Relaxed structures: W4S2Te3Se3

In W4S2Te3Se3, every W atom was replaced by Ti or V. Each began in the structure of W4S2Te3Se3, and the atoms and the lattice relaxed within its symmetry.

Ti4S2Te3Se3 (Pm), relaxed in rVV10:
{"group": "Pm", "cell": {"a": 6.214, "b": 3.586, "c": 13.245, "beta": 100.05}, "sites": [["S", "1a", 0.4498, 0, 0.6365], ["S", "1b", 0.4669, 0.5, 0.1333], ["Se", "1a", 0.9662, 0, 0.1261], ["Se", "1b", 0.5519, 0.5, 0.3719], ["Se", "1b", 0.9419, 0.5, 0.6225], ["Te", "1a", 0.0596, 0, 0.3854], ["Te", "1a", 0.5412, 0, 0.8888], ["Te", "1b", 0.0406, 0.5, 0.8835], ["Ti", "1a", 0.1568, 0, 0.7361], ["Ti", "1a", 0.3503, 0, 0.2414], ["Ti", "1b", 0.6472, 0.5, 0.7366], ["Ti", "1b", 0.8275, 0.5, 0.2378]]}

V4S2Te3Se3 (Pm), spin-polarized, relaxed in rVV10:
{"group": "Pm", "cell": {"a": 5.954, "b": 3.437, "c": 13.047, "beta": 90.97}, "sites": [["S", "1a", 0.4075, 0, 0.6345], ["S", "1b", 0.5841, 0.5, 0.1364], ["Se", "1a", 0.0853, 0, 0.1292], ["Se", "1b", 0.5927, 0.5, 0.3719], ["Se", "1b", 0.9056, 0.5, 0.6209], ["Te", "1a", 0.0953, 0, 0.3849], ["Te", "1a", 0.4167, 0, 0.8838], ["Te", "1b", 0.9149, 0.5, 0.8785], ["V", "1a", 0.0834, 0, 0.7361], ["V", "1a", 0.4342, 0, 0.2443], ["V", "1b", 0.5709, 0.5, 0.7358], ["V", "1b", 0.9094, 0.5, 0.2435]]}

Ti4S2Te3Se3 (Pm), held on the lattice of W4S2Te3Se3, relaxed in r2SCAN+rVV10:
{"group": "Pm", "cell": {"a": 5.802, "b": 3.352, "c": 13.428, "beta": 90.58}, "sites": [["S", "1a", 0.4074, 0, 0.6327], ["S", "1b", 0.5868, 0.5, 0.1357], ["Se", "1a", 0.0885, 0, 0.1271], ["Se", "1b", 0.5927, 0.5, 0.37], ["Se", "1b", 0.9052, 0.5, 0.6201], ["Te", "1a", 0.0964, 0, 0.3894], ["Te", "1a", 0.4148, 0, 0.8858], ["Te", "1b", 0.9135, 0.5, 0.8824], ["Ti", "1a", 0.0799, 0, 0.7358], ["Ti", "1a", 0.4292, 0, 0.2451], ["Ti", "1b", 0.5724, 0.5, 0.7353], ["Ti", "1b", 0.9131, 0.5, 0.2407]]}

Ti4S2Te3Se3 (Pm), held on the lattice of W4S2Te3Se3, relaxed in rVV10:
{"group": "Pm", "cell": {"a": 5.894, "b": 3.405, "c": 13.459, "beta": 90.7}, "sites": [["S", "1a", 0.4056, 0, 0.6315], ["S", "1b", 0.5874, 0.5, 0.1351], ["Se", "1a", 0.0897, 0, 0.1259], ["Se", "1b", 0.5943, 0.5, 0.3719], ["Se", "1b", 0.9034, 0.5, 0.6184], ["Te", "1a", 0.0981, 0, 0.3912], ["Te", "1a", 0.4146, 0, 0.8878], ["Te", "1b", 0.9123, 0.5, 0.8839], ["Ti", "1a", 0.0795, 0, 0.7353], ["Ti", "1a", 0.4311, 0, 0.245], ["Ti", "1b", 0.5705, 0.5, 0.734], ["Ti", "1b", 0.9134, 0.5, 0.2399]]}
